Crystal record: KAu4Sn2 (I4/mcm)

The starting structure is Materials Project mp-30402.

VASP relaxed the cell in PBE, with PBE PAW potentials (K_sv, Sn_d, Au), a 500 eV cutoff, Gaussian smearing of 0.1 eV. A copy was also relaxed with the machine-learned potential PET-OMAD-S.

Computing times, on virtual CPUs of a shared server
Method | k-points | One run
PBE (VASP) | 5×5×5 | 2.2 min on 4 CPUs
r2SCAN (VASP) | 5×5×5 | 2.5 min on 8 CPUs
PET-OMAD-S | n/a | under 1 s on 1 CPU
One run is the wall time to compute the 14-atom cell from scratch, at fixed geometry with those k-points, plus any analysis of its bands, orbitals and charges, which differs between methods.

The density of states is a broadened average over interpolated bands, and can be 20% or more from the value at the Fermi level itself.

The crystal is tetragonal (I4/mcm). Its primitive cell in extended XYZ format, in Å:
14
Lattice="-4.5357 4.5357 4.1873 4.5357 -4.5357 4.1873 4.5357 4.5357 -4.1873" pbc="T T T"
K 4.536 0 0
K 0 4.536 0
Sn 3.252 3.252 2.094
Sn 1.283 -1.283 2.094
Sn 1.283 1.283 6.281
Sn -1.283 1.283 2.094
Au 1.373 1.373 3.482
Au 3.163 3.163 -0.705
Au -1.373 1.373 4.893
Au 1.373 -1.373 4.893
Au -3.163 3.163 3.482
Au 3.163 3.163 4.893
Au 1.373 1.373 0.705
Au 3.163 -3.163 3.482

Formation energy (eV/atom): PBE gives −0.249, PET-OMAD-S gives −0.234
Volume per atom (Å³): PBE gives 24.61, PET-OMAD-S gives 22.92
Density of states within 0.4 eV of E_F (states/eV per atom): PBE gives 0.35

It has no band gap in PBE.

At 0 K, PET-OMAD-S finds a vibration that is very soft or unstable.